Cubic YbAg2 from first principles

This crystal was built from YbPt2 (Fd-3m) by replacing Pt by Ag.

Method
The geometry is from r2SCAN (VASP, 500 eV cutoff) under symmetry constraints. Values from PBEsol (VASP) and the machine-learned potential PET-OMat-S follow a separate relaxation.

Computing times, on virtual CPUs of a shared Intel Xeon server
Method | k-points | One run
r2SCAN (VASP) | 9×9×9 | 5.1 min on 1 CPU
PBEsol (VASP) | 9×9×9 | 67 s on 1 CPU
TPSS (VASP) | 9×9×9 | 8 min on 1 CPU
r2SCAN-L (VASP) | 9×9×9 | 13 min on 2 CPUs
PET-OMat-S | n/a | under 1 s on 1 CPU
One run is the wall time to compute the 6-atom cell from scratch, at fixed geometry with those k-points, plus any analysis of its bands, orbitals and charges, which differs between methods.

r2SCAN: The 4f electrons are frozen in the core as in Yb2+, so there are no 4f levels or moments. PBEsol: The 4f electrons are frozen in the core as in Yb2+, so there are no 4f levels or moments. r2SCAN (VASP): With the Yb_2 pseudopotential, volumes can be far from those in all-electron runs with the same functional: YbO's is 5% smaller and YbF2's over 10% smaller, while YbS's is 4% larger. PBEsol (VASP): With the Yb_2 pseudopotential, volumes can be far from those in all-electron runs with the same functional: YbO's is 5% smaller and YbF2's over 10% smaller, while YbS's is 4% larger. The density of states is a broadened average over interpolated bands, and can be 20% or more from the value at the Fermi level itself.

Structure
The crystal is cubic (Fd-3m). Its primitive cell in JSON:
{"lattice_angstrom": [[0.0, 3.9863, 3.9863], [3.9863, 0.0, 3.9863], [3.9863, 3.9863, 0.0]], "species": ["Yb", "Yb", "Ag", "Ag", "Ag", "Ag"], "fractional": [[0.75, 0.75, 0.75], [0.5, 0.5, 0.5], [0.125, 0.125, 0.125], [0.625, 0.125, 0.125], [0.125, 0.125, 0.625], [0.125, 0.625, 0.125]]}

Properties
Property | r2SCAN | PBEsol | PET-OMat-S
Formation energy (eV/atom) | −0.366 | −0.366 | −0.213
Volume per atom (Å³) | 21.11 | 20.32 | 20.92
Bulk modulus (GPa) | n/a | 69 | 76
Density of states at E_F (states/eV per atom) | 0.62 | 0.66 | n/a

It has no band gap in r2SCAN, and the states at the Fermi level are mainly Yb d, Ag p and Ag d. In ABINIT, PBEsol gives a formation energy of −0.238 eV/atom (while in VASP it gives −0.366 eV/atom) and a density of states at E_F of 1.56 states/eV per atom (while in VASP it gives 0.66 states/eV per atom). All-electron PBEsol in the program FLEUR disagrees on the density of states at E_F, giving 1.54 states/eV per atom.

Stability
At 0 K, PET-OMat-S finds no imaginary vibration in a supercell of 48 atoms.